Relaxed structures from a DFT study of interstitial Li in BAs (F-43m)

They can include metastable forms, forms that only their symmetry keeps from distorting, and reference structures, such as a clean host or a free molecule. Many lattices were held, and may come from another functional.

A supercell with the defect (32 As, 32 B and 1 Li atoms, charge +1), relaxed in r2SCAN:
65
Lattice="0 9.573 0 -9.573 0 0 0 0 9.573" pbc="T T T"
B -7.154 2.419 0.026
B -2.406 2.404 0.011
B -4.783 4.79 0
B -0.011 4.8 0.011
B -7.169 7.167 0.011
B -2.397 7.176 0
B -0.026 9.547 0.026
B -4.773 9.562 0.011
As -3.59 1.197 1.204
As -5.969 3.604 1.21
As -1.2 3.593 1.2
As -8.376 5.983 1.204
As -3.59 5.983 1.199
As -5.98 8.373 1.2
As -1.21 8.363 1.21
As -8.376 1.197 1.252
B -2.397 0.001 2.397
B -4.783 2.393 2.397
B -0.011 2.404 2.406
B -7.18 4.79 2.397
B -2.395 4.788 2.395
B -4.785 7.178 2.395
B 0.001 7.176 2.397
B -7.169 9.562 2.406
As -5.976 1.197 3.59
As -1.204 1.197 3.59
As -8.376 3.597 3.59
As -3.59 3.592 3.59
As -5.981 5.983 3.59
As -1.198 5.983 3.59
As -8.376 8.369 3.59
As -3.59 8.375 3.59
B -4.783 0.001 4.783
B -7.169 2.404 4.774
B -2.397 2.393 4.783
B -4.785 4.788 4.785
B 0.001 4.79 4.783
B -7.18 7.176 4.783
B -2.395 7.178 4.785
B -0.011 9.562 4.774
As -8.376 1.197 5.928
As -3.59 1.197 5.976
As -5.98 3.593 5.98
As -1.21 3.604 5.97
As -8.376 5.983 5.976
As -3.59 5.983 5.981
As -5.969 8.363 5.97
As -1.2 8.373 5.98
B -4.773 2.404 7.169
B -0.026 2.419 7.154
B -7.169 4.8 7.169
B -2.397 4.79 7.181
B -4.783 7.176 7.18
B -0.011 7.167 7.169
B -7.154 9.547 7.154
B -2.406 9.562 7.169
Li -8.376 1.197 8.376
As -5.928 1.197 8.377
As -1.252 1.197 8.377
As -8.376 3.645 8.377
As -3.59 3.597 8.377
As -5.976 5.983 8.377
As -1.204 5.983 8.377
As -8.376 8.321 8.377
As -3.59 8.369 8.377

A supercell with the defect (108 As, 108 B and 1 Li atoms, charge +1), relaxed in r2SCAN:
217
Lattice="0 14.3596 0 -14.3596 0 0 0 0 14.3596" pbc="T T T"
B -4.789 -0.001 0.001
B -11.94 2.42 0.026
B -7.177 2.394 0
B -2.41 2.405 0.012
B -4.79 4.791 0.002
B -0.012 4.804 0.012
B -11.965 7.182 0
B -7.178 7.181 0
B -2.397 7.183 0.002
B -9.569 9.57 0.002
B -4.788 9.572 0
B -0.001 9.571 0.001
B -11.954 11.949 0.012
B -7.176 11.963 0.002
B -9.556 14.348 0.012
B -0.028 14.332 0.028
As -8.368 1.197 1.203
As -3.598 1.195 1.203
As -10.754 3.605 1.212
As -5.984 3.591 1.199
As -1.201 3.594 1.201
As -13.162 5.991 1.203
As -8.373 5.986 1.199
As -3.592 5.985 1.198
As -10.768 8.376 1.199
As -5.983 8.376 1.198
As -1.199 8.376 1.199
As -13.164 10.761 1.203
As -8.375 10.767 1.198
As -3.594 10.766 1.199
As -1.213 13.146 1.213
As -10.765 13.158 1.201
As -5.983 13.161 1.199
As -13.164 1.196 1.255
B -2.399 0.002 2.399
B -9.567 2.391 2.399
B -4.79 2.395 2.397
B -0.012 2.405 2.41
B -11.968 4.792 2.399
B -7.179 4.788 2.394
B -2.397 4.79 2.397
B -9.572 7.181 2.394
B -4.787 7.181 2.395
B -0.002 7.183 2.397
B -11.964 9.57 2.397
B -7.179 9.572 2.395
B -2.394 9.572 2.394
B -14.357 11.96 2.399
B -9.569 11.963 2.397
B -4.787 11.965 2.394
B -11.954 14.347 2.41
B -7.176 14.358 2.397
As -10.764 1.197 3.598
As -5.983 1.196 3.593
As -1.203 1.195 3.598
As -13.163 3.596 3.598
As -8.373 3.592 3.593
As -3.592 3.591 3.592
As -10.768 5.986 3.593
As -5.983 5.984 3.591
As -1.198 5.985 3.592
As -13.163 8.376 3.593
As -8.376 8.376 3.591
As -3.591 8.376 3.591
As -10.769 10.767 3.592
As -5.984 10.768 3.591
As -1.199 10.766 3.594
As -13.164 13.157 3.598
As -8.375 13.161 3.592
As -3.594 13.16 3.594
B -4.788 0 4.788
B -0.001 -0.001 4.789
B -11.965 2.394 4.789
B -7.178 2.394 4.788
B -2.397 2.395 4.79
B -9.572 4.788 4.787
B -4.787 4.788 4.787
B -0.002 4.791 4.79
B -11.966 7.181 4.788
B -7.179 7.18 4.787
B -2.394 7.181 4.787
B -9.571 9.572 4.787
B -4.787 9.573 4.787
B 0 9.572 4.788
B -11.964 11.963 4.79
B -7.179 11.965 4.787
B -2.394 11.965 4.787
B -9.569 14.358 4.79
As -13.163 1.196 5.983
As -8.374 1.196 5.983
As -3.593 1.196 5.983
As -10.768 3.592 5.983
As -5.983 3.591 5.983
As -1.199 3.591 5.984
As -13.163 5.986 5.983
As -8.375 5.984 5.983
As -3.591 5.984 5.983
As -10.769 8.376 5.983
As -5.983 8.376 5.983
As -1.198 8.376 5.984
As -13.163 10.766 5.983
As -8.376 10.768 5.983
As -3.591 10.768 5.984
As -10.768 13.161 5.984
As -5.983 13.161 5.984
As -1.199 13.161 5.983
B -11.965 0 7.177
B -7.178 0 7.178
B -9.569 2.396 7.176
B -4.788 2.394 7.178
B 0 2.394 7.177
B -11.964 4.791 7.176
B -7.178 4.788 7.178
B -2.394 4.788 7.179
B -9.571 7.181 7.178
B -4.787 7.18 7.179
B 0 7.181 7.178
B -11.966 9.572 7.178
B -7.179 9.573 7.179
B -2.394 9.572 7.179
B -9.572 11.965 7.179
B -4.787 11.965 7.179
B -0.002 11.963 7.176
B -2.397 14.358 7.176
As -10.764 1.196 8.368
As -5.983 1.196 8.374
As -1.203 1.197 8.369
As -13.164 3.596 8.368
As -8.374 3.591 8.374
As -3.593 3.592 8.373
As -10.768 5.985 8.374
As -5.983 5.984 8.375
As -1.199 5.986 8.373
As -13.163 8.376 8.374
As -8.375 8.376 8.375
As -3.591 8.376 8.376
As -10.768 10.766 8.373
As -5.983 10.768 8.376
As -1.198 10.767 8.375
As -13.162 13.157 8.369
As -8.373 13.161 8.373
As -3.592 13.161 8.375
B -9.567 0.003 9.567
B -11.953 2.406 9.555
B -7.176 2.396 9.569
B -2.398 2.391 9.567
B -14.357 4.792 9.567
B -9.569 4.791 9.569
B -4.787 4.788 9.572
B -11.964 7.184 9.569
B -7.178 7.181 9.571
B -2.394 7.181 9.572
B -9.572 9.573 9.572
B -4.787 9.572 9.571
B -0.002 9.57 9.569
B -11.968 11.961 9.567
B -7.179 11.965 9.572
B -2.397 11.963 9.569
B -0.012 14.348 9.556
B -4.79 14.358 9.569
As -13.163 1.197 10.711
As -8.368 1.196 10.764
As -3.598 1.197 10.764
As -10.765 3.595 10.765
As -5.983 3.592 10.768
As -1.212 3.605 10.754
As -13.164 5.991 10.764
As -8.374 5.985 10.768
As -3.593 5.986 10.768
As -10.768 8.377 10.768
As -5.983 8.376 10.769
As -1.199 8.376 10.768
As -13.163 10.761 10.764
As -8.373 10.766 10.768
As -3.592 10.767 10.769
As -10.754 13.147 10.754
As -5.984 13.161 10.768
As -1.201 13.158 10.765
B -0.026 2.42 11.94
B -11.94 14.333 11.94
B -7.177 0 11.965
B -9.555 2.406 11.953
B -4.789 2.394 11.966
B -11.953 4.804 11.953
B -7.176 4.791 11.964
B -2.398 4.792 11.968
B -9.569 7.184 11.964
B -4.788 7.181 11.966
B 0 7.182 11.965
B -11.965 9.571 11.966
B -7.178 9.572 11.966
B -2.397 9.57 11.964
B -0.012 11.949 11.954
B -9.567 11.961 11.968
B -4.79 11.963 11.964
B -2.41 14.347 11.954
Li -13.162 1.197 13.162
As -10.711 1.197 13.163
As -5.983 1.196 13.163
As -1.255 1.196 13.164
As -13.163 3.648 13.163
As -8.368 3.596 13.164
As -3.598 3.596 13.163
As -10.764 5.991 13.164
As -5.983 5.986 13.163
As -1.203 5.991 13.163
As -13.163 8.376 13.163
As -8.374 8.376 13.163
As -3.593 8.376 13.163
As -10.764 10.761 13.163
As -5.983 10.766 13.163
As -1.203 10.761 13.164
As -13.164 13.105 13.164
As -8.368 13.157 13.163
As -3.598 13.157 13.164
B -9.567 4.792 14.357
B -2.399 11.96 14.357

A supercell with the defect (32 As, 32 B and 1 Li atoms, charge +1), relaxed in HSE06 with r2SCAN's correction to the forces for the k-mesh:
65
Lattice="0 9.5368 0 -9.5368 0 0 0 0 9.5368" pbc="T T T"
B -7.127 2.41 0.024
B -2.396 2.396 0.01
B -0.01 4.782 0.01
B -7.141 7.141 0.01
B -4.755 9.527 0.01
B -0.024 9.513 0.024
As -8.346 1.191 1.248
As -3.577 1.191 1.2
As -5.948 3.589 1.207
As -1.196 3.578 1.196
As -8.345 5.959 1.201
As -3.577 5.959 1.195
As -5.958 8.341 1.196
As -1.207 8.33 1.207
B -2.386 0.002 2.387
B -4.764 2.385 2.387
B -0.01 2.396 2.396
B -7.152 4.773 2.387
B -2.385 4.771 2.385
B -9.535 7.15 2.387
B -4.766 7.152 2.385
B -7.141 9.527 2.396
As -5.954 1.191 3.577
As -1.2 1.191 3.577
As -8.346 3.582 3.577
As -3.577 3.577 3.577
As -5.959 5.959 3.577
As -1.195 5.959 3.577
As -8.345 8.336 3.577
As -3.577 8.342 3.577
B -4.764 0.002 4.764
B -7.141 2.396 4.755
B -2.386 2.385 4.764
B -9.535 4.773 4.764
B -4.766 4.771 4.766
B -7.152 7.15 4.764
B -2.385 7.152 4.766
B -0.01 9.527 4.755
As -8.346 1.191 5.907
As -1.207 3.589 5.948
As -5.948 8.33 5.948
As -3.577 1.191 5.955
As -5.958 3.578 5.959
As -8.346 5.959 5.955
As -3.577 5.959 5.96
As -1.196 8.341 5.958
B -4.755 2.396 7.141
B -0.023 2.41 7.127
B -7.141 4.782 7.141
B -0.01 7.141 7.141
B -7.127 9.513 7.127
B -2.396 9.527 7.141
B -2.386 4.773 7.152
B -4.764 7.15 7.152
Li -8.345 1.192 8.345
As -5.907 1.191 8.346
As -1.247 1.191 8.346
As -8.346 3.63 8.346
As -3.577 3.582 8.346
As -5.954 5.959 8.346
As -1.2 5.96 8.346
As -8.346 8.289 8.346
As -3.577 8.336 8.346
B -4.764 4.773 9.535
B -2.386 7.15 9.535

A supercell with the defect (32 As, 32 B and 1 Li atoms, charge +1), relaxed in PBEsol with r2SCAN's correction to the forces for the k-mesh:
65
Lattice="0 9.5552 0 -9.5552 0 0 0 0 9.5552" pbc="T T T"
B -7.14 2.415 0.024
B -2.401 2.401 0.01
B -0.01 4.791 0.01
B -7.154 7.154 0.01
B -4.764 9.545 0.01
B -0.024 9.531 0.024
As -3.584 1.193 1.203
As -5.959 3.596 1.21
As -1.198 3.585 1.199
As -8.362 5.971 1.203
As -3.584 5.971 1.197
As -1.21 8.346 1.21
As -5.97 8.357 1.199
As -8.362 1.193 1.251
B -2.391 0.001 2.392
B -4.773 2.389 2.391
B -0.01 2.401 2.401
B -7.166 4.782 2.391
B -2.389 4.78 2.389
B -9.554 7.164 2.392
B -4.775 7.166 2.389
B -7.154 9.545 2.401
As -5.965 1.193 3.584
As -1.203 1.193 3.584
As -8.362 3.59 3.584
As -3.584 3.584 3.584
As -5.971 5.971 3.584
As -1.197 5.971 3.584
As -8.362 8.352 3.584
As -3.584 8.358 3.584
B -4.773 0.001 4.773
B -7.154 2.401 4.764
B -2.391 2.389 4.773
B -9.554 4.782 4.773
B -4.775 4.78 4.775
B -7.166 7.164 4.773
B -2.389 7.166 4.775
B -0.01 9.545 4.764
As -8.362 1.194 5.917
As -3.584 1.193 5.965
As -5.969 3.586 5.97
As -1.209 3.596 5.959
As -8.362 5.971 5.965
As -3.584 5.971 5.971
As -5.959 8.346 5.959
As -1.198 8.357 5.97
B -0.024 2.415 7.141
B -7.141 9.531 7.141
B -4.763 2.401 7.154
B -7.154 4.792 7.154
B -2.391 4.782 7.166
B -4.773 7.164 7.166
B -0.01 7.154 7.154
B -2.401 9.545 7.154
Li -8.36 1.195 8.36
As -5.917 1.194 8.362
As -1.251 1.193 8.362
As -8.362 3.638 8.362
As -3.584 3.59 8.362
As -5.965 5.971 8.362
As -1.203 5.971 8.362
As -8.362 8.304 8.362
As -3.584 8.352 8.362
B -4.773 4.782 9.554
B -2.391 7.164 9.554
